Orthorhombic MoRu2Ni from first principles

The starting structure is that of Ru (P6_3/mmc), with 1/4 of the Ru replaced by Mo and 1/4 of the Ru replaced by Ni in one ordered arrangement.

Our DFT code relaxed the cell in r2SCAN, with our DFT code's soft PAW datasets, plane waves to 500 eV, Gaussian smearing of 0.1 eV. That geometry also served for the hybrid HSE06 (our DFT code) and the hybrid HISS+SOC (our DFT code). A copy was also relaxed with PBEsol (our DFT code).

Computing times, on virtual CPUs of a shared AMD EPYC server
Method | k-points | One run
r2SCAN (our DFT code) | 14×14×14 | 3 min on 1 CPU
r2SCAN (VASP) | 14×14×14 | not given
PBEsol (our DFT code) | 14×14×14 | 95 s on 1 CPU
r2SCAN+rVV10 (our DFT code) | 14×14×14 | 1.8 min on 2 CPUs
HSE06 (our DFT code) | 13×13×13 | 79 s on 12 CPUs
HISS+SOC (our DFT code) | 13×13×13 | 5.7 min on 16 CPUs
One run is the wall time to compute the 4-atom cell from scratch, at fixed geometry with those k-points, plus any analysis of its bands, orbitals and charges, which differs between methods.

The properties listed below are for a state with no moment on Ni. The Fermi velocity is from interpolated bands, which at times puts it 10 to 20% too low. HSE06 tends to make a metal's bands too wide and its moments too large, so a GGA is often nearer to measurement. HISS+SOC tends to make a metal's bands too wide and its moments too large, so a GGA is often nearer to measurement. HISS is a doubly range-separated hybrid on PBE, with exact exchange only at middle range. The density of states is a broadened average over interpolated bands, and can be 20% or more from the value at the Fermi level itself.

The crystal is orthorhombic (Imm2). Its primitive cell in extended XYZ format, in Å:
4
Lattice="-2.7308 0 0 0 0 -4.6199 1.3654 -4.2178 -2.31" pbc="T T T"
Ni 0 0 -1.529
Mo -1.365 0 -3.82
Ru 0 -2.144 -3.101
Ru -1.365 -2.074 -5.411

Property | Method and value
Formation energy (eV/atom) | r2SCAN gives 0.091, PBEsol gives 0.059
Volume per atom (Å³) | r2SCAN gives 13.30, PBEsol gives 13.13
Bulk modulus (GPa) | PBEsol gives 296
Density of states at E_F (states/eV per atom) | r2SCAN gives 1.13, HSE06 gives 0.89, PBEsol gives 1.15, HISS+SOC gives 0.84
Shear modulus (GPa) | PBEsol gives 127
Debye temperature from elasticity (K) | PBEsol gives 474
Highest phonon at Γ (cm⁻¹) | PBEsol gives 254
Mean Fermi velocity (10⁵ m/s) | r2SCAN gives 3.4, HSE06 gives 4.2, PBEsol gives 3.4, HISS+SOC gives 4.2

It has no band gap in r2SCAN, and the states at the Fermi level are mainly Ru d, Mo d and Ni d. It has none in HSE06 or HISS+SOC either. The machine-learned potential SevenNet-0 has no result, as it relaxes the parent to another structure.

At 0 K, PBEsol finds no imaginary vibration at the zone centre. In r2SCAN it is unstable against its elements.